Relaxed structures: Ge3Si3N8

One point defect at a time was put into Ge3Si3N8: Si vacancy; Ge vacancy. The perfect cell has 42 atoms. Its lattice was held, and the atoms relaxed.

A neutral Si vacancy in Ge3Si3N8 (P-6), 42-atom cell, spin-polarized, relaxed in PBEsol:
41
Lattice="7.8351 0 0 -3.9176 6.7854 0 0 0 8.9849" pbc="T T T"
Si 2.259 1.554 0.975
N -1.253 2.285 0.975
N 3.765 2.375 0.975
Si 4.235 4.021 0.975
N 2.686 4.84 0.975
N -1.553 6.631 0.975
Ge -0.265 2.672 2.441
N 1.475 2.005 2.478
N 0.044 4.502 2.471
N 4.991 4.456 2.492
Ge 1.729 5.284 2.478
Ge -1.405 5.629 2.478
N 5.199 0.233 2.563
Si 5.281 1.184 3.961
Si 2.306 1.61 3.969
N -1.112 2.158 3.971
N 3.912 2.268 3.967
Si 4.184 3.979 3.972
N 2.63 4.728 3.977
N -1.482 6.662 3.975
N 5.294 0.291 5.468
N 1.504 2.04 5.468
Ge -0.227 2.692 5.468
N 4.984 4.436 5.468
N 0.03 4.517 5.468
Ge 1.724 5.263 5.468
Ge -1.434 5.626 5.468
Si 5.281 1.184 6.975
Si 2.306 1.61 6.967
N -1.112 2.158 6.965
N 3.912 2.268 6.968
Si 4.184 3.979 6.964
N 2.63 4.728 6.958
N -1.482 6.662 6.961
N 5.199 0.233 8.373
N 4.991 4.456 8.444
N 1.475 2.005 8.458
Ge -0.265 2.672 8.494
N 0.044 4.502 8.464
Ge 1.729 5.284 8.457
Ge -1.405 5.629 8.457
